Crystal record: In7NP6 (Imm2)

The starting structure is that of InP (F-43m), with 1/7 of the P replaced by N in one ordered arrangement.

The geometry is from PBEsol (VASP, 520 eV cutoff) under symmetry constraints. Values from the machine-learned potential PET-MAD-S 1.6+D3(BJ) follow a separate relaxation.

Computing times, on virtual CPUs of a shared server
Method | k-points | One run
PBEsol (VASP) | 7×7×7 | 4 min on 8 CPUs
PET-MAD-S 1.6+D3(BJ) | n/a | under 1 s on 1 CPU
One run is the wall time to compute the 14-atom cell from scratch, at fixed geometry with those k-points, plus any analysis of its bands, orbitals and charges, which differs between methods.

The formation energy's elemental references include orthorhombic P.

data_In7NP6
_symmetry_space_group_name_H-M 'Imm2'
_symmetry_Int_Tables_number 44
_cell_length_a 4.063
_cell_length_b 28.608
_cell_length_c 5.716
_cell_angle_alpha 90
_cell_angle_beta 90
_cell_angle_gamma 90
loop_
_atom_site_label
_atom_site_fract_x
_atom_site_fract_y
_atom_site_fract_z
N1 0 0 0.7571
P1 0 0.2855 0.7467
P2 0 0.1367 0.7488
P3 0 0.4347 0.7554
In1 0 0.2111 0.9884
In2 0 0.3593 0.9871
In3 0 0.061 0.9887
In4 0 0.5 0.0625

At 0 K, PET-MAD-S 1.6+D3(BJ) finds no imaginary vibration in a supercell of 56 atoms.

Method | Formation energy (eV/atom) | Volume per atom (Å³) | Bulk modulus (GPa)
PBEsol | −0.128 | 23.73 | n/a
PET-MAD-S 1.6+D3(BJ) | −0.280 | 23.66 | 73

It has no band gap in PBEsol.